Relaxed structures: NaLi2MoF6

In NaLi2MoF6, one F atom in 24 was replaced by O, Cl or Br. All runs used one cell of 40 atoms, in which the atoms and the lattice relaxed.

NaLi2MoF6 (R-3), spin-polarized, relaxed in HSE06:
{"group": "R-3", "cell": {"a": 5.318, "c": 14.912}, "sites": [["F", "18f", 0.0228, 0.713, 0.9128], ["Li", "6c", 0, 0, 0.2083], ["Mo", "3a", 0, 0, 0], ["Na", "3b", 0, 0, 0.5]]}

NaLi2MoF6 (R-3), spin-polarized, relaxed in PBEsol:
{"group": "R-3", "cell": {"a": 5.302, "c": 14.847}, "sites": [["F", "18f", 0.0222, 0.3067, 0.4113], ["Li", "6c", 0, 0, 0.2976], ["Mo", "3b", 0, 0, 0.5], ["Na", "3a", 0, 0, 0]]}

NaLi2MoF6 (R-3), spin-polarized, relaxed in r2SCAN:
{"group": "R-3", "cell": {"a": 5.266, "c": 14.91}, "sites": [["F", "18f", 0.0214, 0.3094, 0.4111], ["Li", "6c", 0, 0, 0.2986], ["Mo", "3b", 0, 0, 0.5], ["Na", "3a", 0, 0, 0]]}

O substituting for F in NaLi2MoF6 (R-3), 1 in 24, spin-polarized, relaxed in HSE06:
40
Lattice="-0.0127 -6.162 -4.9675 5.3291 -3.0366 4.9262 -5.3375 -3.0561 4.9227" pbc="T T T"
F 1.797 -6.31 -1.289
F -1.112 -7.57 -1.195
F -0.666 -4.49 -1.198
Li 0.038 -6.188 -0.692
Li -0.003 -3.062 0.509
Li 2.59 -7.668 0.57
Li -2.66 -7.635 0.565
F -2.021 -9.34 1.019
F 0.789 -7.365 1.024
F -4.469 -7.44 1.069
F 3.718 -6.246 1.07
F -1.772 -2.84 1.103
F 3.406 -9.238 1.162
F -1.678 -6.171 1.214
F 0.698 -4.719 1.199
F 1.014 -1.65 1.189
Mo -0.068 -6.057 2.472
F -0.677 -7.706 3.4
F -1.045 -10.641 3.59
F 1.633 -6.052 3.616
F -3.407 -2.991 3.614
F 1.805 -9.407 3.689
F -3.791 -6.006 3.693
O -0.797 -4.972 3.69
F 4.417 -4.788 3.676
F 1.982 -2.905 3.768
Li -2.622 -4.59 4.122
Li 0.025 -9.253 4.221
Li 2.632 -4.599 4.234
Na -2.641 -7.648 4.808
Na 2.644 -7.631 4.862
Na -0.019 -3.061 4.869
Li -0.042 -5.988 5.517
F 0.596 -7.737 5.946
F 1.137 -4.646 6.01
F -1.818 -5.957 6.078
Mo -0.039 -9.163 7.298
Mo -2.677 -4.579 7.33
Mo 2.691 -4.555 7.343
Na -0.002 -6.105 9.798

O substituting for F in NaLi2MoF6 (R-3), 1 in 24, spin-polarized, relaxed in PBEsol:
40
Lattice="-0.0202 -6.1533 -4.9388 5.3229 -3.0339 4.9076 -5.3114 -3.0505 4.8847" pbc="T T T"
F 1.796 -6.318 -1.256
F -1.123 -7.562 -1.17
F -0.656 -4.461 -1.161
Li 0.028 -6.178 -0.62
Li 0.008 -3.065 0.442
Li 2.592 -7.664 0.491
Li -2.649 -7.623 0.477
F -2.023 -9.349 0.976
F 0.787 -7.364 1.011
F 3.732 -6.237 1.046
F -4.457 -7.433 1.053
F -1.773 -2.816 1.065
F 3.405 -9.231 1.152
F -1.649 -6.165 1.169
F 0.717 -4.72 1.188
F 1.031 -1.65 1.162
Mo -0.061 -6.057 2.453
F -0.685 -7.704 3.368
F -1.05 -10.627 3.588
F 1.616 -6.046 3.636
F -3.396 -2.971 3.603
F 1.816 -9.406 3.7
F -3.787 -5.991 3.687
O -0.792 -4.956 3.677
F 4.418 -4.775 3.664
F 1.993 -2.89 3.775
Li -2.608 -4.566 4.199
Li 0.023 -9.232 4.266
Li 2.635 -4.599 4.289
Na -2.618 -7.635 4.763
Na 2.648 -7.621 4.843
Na -0.009 -3.058 4.836
Li -0.014 -5.975 5.431
F 0.595 -7.746 5.877
F -1.804 -5.937 6.014
F 1.159 -4.63 5.963
Mo -0.021 -9.148 7.256
Mo -2.654 -4.575 7.283
Mo 2.698 -4.546 7.308
Na 0.017 -6.096 9.744

O substituting for F in NaLi2MoF6 (R-3), 1 in 24, spin-polarized, relaxed in r2SCAN:
40
Lattice="-0.0198 -6.11 -4.9568 5.2914 -3.0171 4.931 -5.2731 -3.0294 4.9031" pbc="T T T"
F 1.778 -6.261 -1.253
F -1.098 -7.513 -1.17
F -0.669 -4.443 -1.163
Li 0.03 -6.131 -0.597
Li 0.015 -3.051 0.431
Li -2.628 -7.568 0.465
Li 2.577 -7.614 0.481
F -1.997 -9.277 0.974
F 0.788 -7.331 1.022
F 3.698 -6.192 1.044
F -4.418 -7.403 1.059
F -1.754 -2.809 1.059
F 3.398 -9.156 1.158
F -1.648 -6.118 1.172
F 0.728 -4.685 1.179
F 1.008 -1.636 1.165
Mo -0.058 -6.01 2.467
F -0.688 -7.657 3.399
F -1.019 -10.56 3.607
F 1.627 -6.011 3.649
F -3.384 -2.965 3.617
F 1.805 -9.332 3.725
F -3.748 -5.958 3.711
O -0.786 -4.906 3.686
F 4.387 -4.725 3.68
F 1.973 -2.882 3.8
Li -2.594 -4.535 4.235
Li 0.025 -9.165 4.299
Li 2.624 -4.572 4.325
Na -2.595 -7.584 4.783
Na 2.636 -7.573 4.865
Na -0.003 -3.035 4.863
Li -0.008 -5.942 5.447
F 0.615 -7.687 5.9
F -1.782 -5.916 6.037
F 1.142 -4.598 5.987
Mo -0.015 -9.09 7.288
Mo -2.632 -4.545 7.313
Mo 2.687 -4.519 7.34
Na 0.023 -6.058 9.785

Cl substituting for F in NaLi2MoF6 (R-3), 1 in 24, spin-polarized, relaxed in HSE06:
40
Lattice="0.0246 -6.3625 -5.13 5.3731 -3.0387 4.9284 -5.3633 -3.0047 4.9391" pbc="T T T"
F -0.991 -7.752 -1.51
F 1.766 -6.538 -1.439
F -0.786 -4.591 -1.395
Li -0.045 -6.233 -0.955
Na 0.082 -9.242 -0.075
Li -2.721 -7.764 0.418
Li 2.858 -7.788 0.423
Li 0.004 -3.188 0.676
F -1.397 -6.476 0.84
F 3.833 -6.276 0.925
F 0.816 -4.873 0.91
F -2.021 -9.424 0.984
F 3.495 -9.42 1.04
F -4.504 -7.51 1.014
F -1.843 -2.724 0.964
F 1.138 -7.704 1.073
F 1.117 -1.686 1.051
Mo 0.154 -6.329 2.205
Mo 2.658 -1.531 2.445
F -0.6 -7.775 3.45
Cl -0.999 -4.615 3.404
F 1.714 -6.14 3.522
F 4.509 -4.784 3.534
F -1.131 -10.758 3.599
F 1.897 -9.623 3.632
F -3.852 -6.087 3.665
F 2.005 -2.994 3.719
F -3.537 -2.883 3.692
Li 0.06 -9.377 4.104
Li 2.727 -4.7 4.103
Li -3.105 -4.552 4.365
Na -2.594 -7.69 4.65
Na 2.709 -7.738 4.805
Na 5.301 -3.04 4.916
Li -0.002 -6.082 5.778
F 0.771 -7.741 6.007
F -1.8 -5.906 6.14
F 1.039 -4.626 6.145
Mo -0.01 -9.193 7.237
Mo 2.698 -4.531 7.354

Cl substituting for F in NaLi2MoF6 (R-3), 1 in 24, spin-polarized, relaxed in PBEsol:
40
Lattice="0.0445 -6.2873 -5.0483 5.3547 -3.062 4.9019 -5.3481 -3.0076 4.9282" pbc="T T T"
F -0.976 -7.669 -1.439
F 1.816 -6.556 -1.295
F -0.764 -4.499 -1.282
Li -0.016 -6.161 -0.816
Na 0.089 -9.187 -0.014
Na -2.637 -4.675 -0.043
Li -2.715 -7.752 0.357
Li 2.815 -7.757 0.383
Li 0.023 -3.191 0.539
F -1.368 -6.467 0.858
F 3.843 -6.262 0.935
F 0.821 -4.92 0.883
F -1.842 -2.699 0.942
F -1.999 -9.4 1.015
F 3.481 -9.392 1.049
F -4.477 -7.471 1.069
F 1.095 -1.68 1.086
F 1.151 -7.719 1.204
Mo 0.144 -6.299 2.249
Mo 2.666 -1.562 2.429
Cl -1.02 -4.521 3.28
F 4.481 -4.772 3.539
F -1.072 -10.716 3.622
F -0.609 -7.679 3.559
F 1.628 -6.116 3.649
F 1.91 -9.572 3.679
F -3.863 -6.039 3.743
F 2.013 -2.99 3.733
F -3.486 -2.84 3.753
Li 0.071 -9.31 4.221
Li 2.712 -4.692 4.231
Li -3.002 -4.526 4.469
Na -2.589 -7.668 4.676
Na 5.29 -3.068 4.889
Li 0.031 -6.108 5.511
F 0.762 -7.772 5.973
F -1.798 -5.854 6.003
F 1.052 -4.658 6.071
Mo -0.007 -9.174 7.25
Mo 2.684 -4.551 7.316

Cl substituting for F in NaLi2MoF6 (R-3), 1 in 24, spin-polarized, relaxed in r2SCAN:
40
Lattice="0.0508 -6.2476 -5.0677 5.324 -3.0481 4.9206 -5.3202 -2.9883 4.9536" pbc="T T T"
F -0.939 -7.616 -1.451
F 1.814 -6.497 -1.297
F -0.773 -4.477 -1.281
Li -0.009 -6.116 -0.801
Na 0.09 -9.127 -0.028
Na -2.617 -4.647 -0.029
Li -2.704 -7.712 0.358
Li 2.808 -7.712 0.359
Li 0.025 -3.178 0.531
F -1.361 -6.441 0.852
F 3.806 -6.222 0.935
F 0.829 -4.893 0.879
F -1.83 -2.686 0.941
F -1.968 -9.339 1.019
F 3.481 -9.319 1.051
F -4.447 -7.437 1.079
F 1.074 -1.668 1.087
F 1.165 -7.701 1.201
Mo 0.156 -6.281 2.255
Mo 2.652 -1.559 2.44
Cl -1.03 -4.493 3.295
F -1.047 -10.661 3.648
F -0.614 -7.656 3.576
F 4.449 -4.719 3.551
F 1.901 -9.49 3.7
F 1.638 -6.088 3.671
F -3.839 -6.003 3.773
F 1.988 -2.982 3.76
F -3.478 -2.814 3.789
Li 0.076 -9.261 4.252
Li 2.702 -4.667 4.262
Li -2.998 -4.495 4.5
Na -2.57 -7.619 4.7
Na 5.262 -3.053 4.914
Li 0.028 -6.07 5.534
F 0.769 -7.712 6.005
F -1.792 -5.849 6.035
F 1.023 -4.62 6.102
Mo -0.014 -9.117 7.286
Mo 2.668 -4.515 7.347

Br substituting for F in NaLi2MoF6 (R-3), 1 in 24, spin-polarized, relaxed in HSE06:
40
Lattice="0.083 -6.4426 -5.197 5.3798 -3.0564 4.906 -5.3359 -2.9357 4.9327" pbc="T T T"
F -0.933 -7.783 -1.635
F 1.857 -6.668 -1.455
F -0.752 -4.573 -1.365
Li 0.001 -6.27 -1.034
Na 5.366 -9.49 -0.155
Na 0.13 -9.35 -0.158
Li 2.877 -7.819 0.3
Li -2.658 -7.747 0.378
Li 0.104 -3.292 0.587
F -1.278 -6.547 0.697
F 4.021 -6.382 0.731
F -2.061 -9.509 0.774
F 0.987 -4.976 0.786
F -1.874 -2.474 0.781
F 1.208 -7.847 1.029
F 3.567 -9.355 1.092
F 1.061 -1.717 1.093
F -4.361 -7.596 1.162
Mo 2.759 -10.916 2.112
Mo 0.256 -6.395 2.079
Mo 2.639 -1.559 2.434
Br -1.046 -4.478 3.067
F 4.557 -4.658 3.234
F -0.562 -7.84 3.274
F 1.848 -6.187 3.338
F -0.984 -10.851 3.422
F -3.7 -2.895 3.509
F 1.938 -9.764 3.645
F -3.89 -5.998 3.753
F 2.066 -3.005 3.761
Li 0.069 -9.403 3.968
Li 2.796 -4.743 3.984
Li -3.111 -4.425 4.414
Na -2.407 -7.577 4.597
Na 2.723 -7.726 4.744
F 0.868 -7.73 5.986
F -1.767 -5.833 6.125
F 0.955 -4.591 6.219
Li 0.034 -6.159 6.666
Mo 0.082 -9.19 7.174

Br substituting for F in NaLi2MoF6 (R-3), 1 in 24, spin-polarized, relaxed in PBEsol:
40
Lattice="0.1034 -6.3962 -5.126 5.3591 -3.0604 4.8497 -5.3389 -2.9314 4.9066" pbc="T T T"
Na -0.004 -6.407 -4.968
F -0.91 -7.731 -1.586
F 1.903 -6.647 -1.384
F -0.723 -4.487 -1.255
Li 0.033 -6.216 -0.953
Na 0.115 -9.316 -0.139
Li 2.837 -7.803 0.274
Li -2.667 -7.712 0.382
Li 0.109 -3.312 0.519
F -2.08 -9.493 0.743
F -1.282 -6.519 0.701
F 4.022 -6.376 0.709
F 1.015 -5.001 0.765
F -1.869 -2.422 0.754
F 3.575 -9.294 1.144
F 1.192 -7.848 1.074
F 1.042 -1.722 1.102
F -4.362 -7.586 1.213
Mo 2.758 -10.871 2.114
Mo 0.244 -6.371 2.083
Mo 2.637 -1.565 2.402
Br -1.064 -4.419 2.955
F 4.546 -4.609 3.179
F -0.589 -7.814 3.255
F 1.84 -6.178 3.326
F -0.942 -10.832 3.391
F -3.736 -2.899 3.459
F 1.937 -9.744 3.66
F -3.882 -5.959 3.755
F 2.077 -2.968 3.774
Li 0.066 -9.356 3.998
Li 2.776 -4.722 3.952
Li -3.062 -4.39 4.418
Na -2.399 -7.551 4.567
Na 2.716 -7.697 4.746
F 0.821 -7.734 5.896
F -1.783 -5.804 6.035
F 0.95 -4.596 6.135
Li 0.027 -6.149 6.696
Mo 0.065 -9.16 7.129

Br substituting for F in NaLi2MoF6 (R-3), 1 in 24, spin-polarized, relaxed in r2SCAN:
40
Lattice="0.117 -6.3579 -5.1458 5.3351 -3.0519 4.866 -5.3132 -2.9068 4.9315" pbc="T T T"
Na 0.009 -6.378 -5.013
F -0.867 -7.681 -1.594
F 1.908 -6.58 -1.394
F -0.729 -4.47 -1.253
Li 0.05 -6.173 -0.94
Na 0.121 -9.253 -0.148
Li 2.845 -7.767 0.24
Li -2.653 -7.661 0.368
Li 0.114 -3.3 0.507
F -2.049 -9.428 0.74
F -1.263 -6.495 0.702
F 3.99 -6.333 0.704
F 1.025 -4.975 0.763
F -1.859 -2.413 0.757
F 3.598 -9.219 1.136
F 1.221 -7.827 1.06
F 1.02 -1.713 1.098
F -4.339 -7.534 1.193
Mo 2.765 -10.791 2.12
Mo 0.272 -6.361 2.091
Mo 2.618 -1.556 2.411
Br -1.058 -4.415 2.996
F 4.519 -4.574 3.201
F -0.577 -7.802 3.271
F 1.876 -6.163 3.338
F -0.914 -10.774 3.413
F -3.72 -2.87 3.49
F 1.949 -9.656 3.681
F -3.86 -5.923 3.779
F 2.054 -2.956 3.804
Li 2.768 -4.701 3.984
Li 0.082 -9.312 4.055
Li -3.056 -4.358 4.448
Na -2.38 -7.502 4.581
Na 2.716 -7.661 4.785
F 0.828 -7.671 5.931
F -1.783 -5.795 6.074
F 0.928 -4.551 6.165
Li 0.017 -6.103 6.731
Mo 0.058 -9.109 7.16
